Relaxed structures: Hf5In

Films of Hf5In with (10-10) faces were cut to different thicknesses. Each has the bulk's composition, and bare surfaces. Indices refer to the conventional cell of the ordered crystal (P-62m). On the hexagonal axes of the simpler crystal in which In and Hf aren't told apart, (10-10) is of the type {11-20}. The in-plane lattice was held at the bulk's, and all atoms relaxed.

Hf5In (P-62m), relaxed in r2SCAN:
{"group": "P-62m", "cell": {"a": 5.483, "c": 5.081}, "sites": [["Hf", "2c", "1/3", "2/3", 0], ["Hf", "3g", 0, 0.673, 0.5], ["In", "1a", 0, 0, 0]]}

The (10-10) surface of Hf5In (P-62m), 4.7 Å film, relaxed in r2SCAN:
6
Lattice="5.4829 0 0 0 5.0814 0 0 0 16.1265" pbc="T T F"
Hf 5.378 0 6.607
Hf 1.9 2.541 6.625
In 2.696 0 8.063
Hf 4.68 2.541 8.063
Hf 5.378 0 9.52
Hf 1.9 2.541 9.501

The (10-10) surface of Hf5In (P-62m), 4.7 Å film, relaxed in PBEsol:
6
Lattice="5.4152 0 0 0 5.0504 0 0 0 16.1265" pbc="T T F"
Hf 5.326 0 6.622
Hf 1.861 2.525 6.643
In 2.666 0 8.063
Hf 4.622 2.525 8.063
Hf 5.326 0 9.504
Hf 1.861 2.525 9.483

The (10-10) surface of Hf5In (P-62m), 9.4 Å film, relaxed in r2SCAN:
12
Lattice="5.4829 0 0 0 5.0814 0 0 0 20.8162" pbc="T T F"
Hf 5.455 0 6.615
Hf 1.83 2.541 6.612
In 2.75 0 7.928
Hf 4.554 2.541 8.085
Hf 5.469 0 9.62
Hf 1.874 2.541 9.578
Hf 2.727 0 11.196
Hf 4.616 2.541 11.238
Hf 1.812 2.541 12.731
In 0.008 0 12.889
Hf 2.714 0 14.201
Hf 4.571 2.541 14.205

The (10-10) surface of Hf5In (P-62m), 9.4 Å film, relaxed in PBEsol:
12
Lattice="5.4152 0 0 0 5.0504 0 0 0 20.8162" pbc="T T F"
Hf 5.409 0 6.665
Hf 1.789 2.525 6.671
In 2.716 0 7.957
Hf 4.502 2.525 8.107
Hf 5.391 0 9.627
Hf 1.854 2.525 9.605
Hf 2.684 0 11.189
Hf 4.562 2.525 11.212
Hf 1.794 2.525 12.709
In 0.008 0 12.859
Hf 4.497 2.525 14.146
Hf 2.702 0 14.151

The (10-10) surface of Hf5In (P-62m), 14.1 Å film, relaxed in r2SCAN:
18
Lattice="5.4829 0 0 0 5.0814 0 0 0 25.506" pbc="T T F"
Hf 5.442 0 6.597
Hf 1.819 2.541 6.568
In 2.736 0 7.905
Hf 4.533 2.541 8.085
Hf 1.828 2.541 9.529
Hf 5.479 0 9.607
Hf 2.764 0 11.166
Hf 4.633 2.541 11.195
In 0.028 0 12.753
Hf 1.815 2.541 12.753
Hf 2.764 0 14.34
Hf 4.633 2.541 14.311
Hf 5.479 0 15.899
Hf 1.828 2.541 15.977
Hf 4.533 2.541 17.421
In 2.736 0 17.601
Hf 5.442 0 18.909
Hf 1.819 2.541 18.938

The (10-10) surface of Hf5In (P-62m), 14.1 Å film, relaxed in PBEsol:
18
Lattice="5.4152 0 0 0 5.0504 0 0 0 25.506" pbc="T T F"
Hf 5.391 0 6.672
Hf 1.777 2.525 6.651
In 2.703 0 7.965
Hf 4.484 2.525 8.129
Hf 5.41 0 9.646
Hf 1.813 2.525 9.58
Hf 2.724 0 11.19
Hf 4.571 2.525 11.205
In 0.024 0 12.753
Hf 1.799 2.525 12.753
Hf 2.724 0 14.316
Hf 4.571 2.525 14.301
Hf 5.41 0 15.86
Hf 1.813 2.525 15.926
Hf 4.484 2.525 17.377
In 2.703 0 17.541
Hf 5.391 0 18.834
Hf 1.777 2.525 18.855

The (10-10) surface of Hf5In (P-62m), 18.8 Å film, relaxed in r2SCAN:
24
Lattice="5.4829 0 0 0 5.0814 0 0 0 30.1957" pbc="T T F"
Hf 1.817 2.541 6.54
Hf 5.431 0 6.558
In 2.726 0 7.876
Hf 4.526 2.541 8.053
Hf 1.825 2.541 9.504
Hf 5.472 0 9.566
Hf 2.752 0 11.139
Hf 4.634 2.541 11.16
In 0.021 0 12.724
Hf 1.809 2.541 12.757
Hf 2.768 0 14.317
Hf 4.601 2.541 14.273
Hf 0.026 0 15.879
Hf 1.859 2.541 15.922
Hf 4.55 2.541 17.439
In 2.762 0 17.472
Hf 1.893 2.541 19.036
Hf 0.01 0 19.057
Hf 2.73 0 20.63
Hf 4.567 2.541 20.692
Hf 1.785 2.541 22.143
In 5.467 0 22.32
Hf 2.689 0 23.637
Hf 4.558 2.541 23.656

The (10-10) surface of Hf5In (P-62m), 18.8 Å film, relaxed in PBEsol:
24
Lattice="5.4152 0 0 0 5.0504 0 0 0 30.1957" pbc="T T F"
Hf 5.38 0 6.662
Hf 1.772 2.525 6.651
In 2.693 0 7.963
Hf 4.476 2.525 8.126
Hf 5.401 0 9.634
Hf 1.811 2.525 9.582
Hf 2.712 0 11.191
Hf 4.569 2.525 11.197
In 0.019 0 12.754
Hf 1.798 2.525 12.781
Hf 2.731 0 14.323
Hf 4.544 2.525 14.291
Hf 0.024 0 15.873
Hf 1.836 2.525 15.904
In 2.727 0 17.442
Hf 4.505 2.525 17.415
Hf 0.004 0 19.005
Hf 1.862 2.525 18.998
Hf 2.694 0 20.561
Hf 4.519 2.525 20.614
Hf 1.768 2.525 22.069
In 5.401 0 22.233
Hf 2.672 0 23.533
Hf 4.48 2.525 23.545
